Relaxed structures: Sn3SiC4

Biaxial strain was applied to Sn3SiC4 in the (001) plane. Positive strain is tensile. Indices refer to the conventional cell of the ordered crystal (P-43m). The atoms and the rest of the lattice relaxed, so that the only stress is the imposed one.

Sn3SiC4 (P-43m), -0.5% biaxial strain in the (001) plane, relaxed in PBEsol (VASP):
{"group": "P-42m", "cell": {"a": 4.833, "c": 4.879}, "sites": [["C", "4n", 0.2709, 0.2709, 0.2292], ["Si", "1d", 0.5, 0.5, 0], ["Sn", "1a", 0, 0, 0], ["Sn", "2f", 0, 0.5, 0.5]]}

Sn3SiC4 (P-43m), +0.5% biaxial strain in the (001) plane, relaxed in PBEsol (VASP):
{"group": "P-42m", "cell": {"a": 4.882, "c": 4.836}, "sites": [["C", "4n", 0.2708, 0.2708, 0.229], ["Si", "1d", 0.5, 0.5, 0], ["Sn", "1a", 0, 0, 0], ["Sn", "2f", 0, 0.5, 0.5]]}

Sn3SiC4 (P-43m), +1% biaxial strain in the (001) plane, relaxed in PBEsol (VASP):
{"group": "P-42m", "cell": {"a": 4.906, "c": 4.814}, "sites": [["C", "4n", 0.2707, 0.2707, 0.2289], ["Si", "1d", 0.5, 0.5, 0], ["Sn", "1a", 0, 0, 0], ["Sn", "2f", 0, 0.5, 0.5]]}

Sn3SiC4 (P-43m), +1% biaxial strain in the (001) plane, other dimensions held, relaxed in PBEsol (VASP):
{"group": "P-42m", "cell": {"a": 4.906, "c": 4.858}, "sites": [["C", "4n", 0.2707, 0.2707, 0.2291], ["Si", "1d", 0.5, 0.5, 0], ["Sn", "1a", 0, 0, 0], ["Sn", "2f", 0, 0.5, 0.5]]}
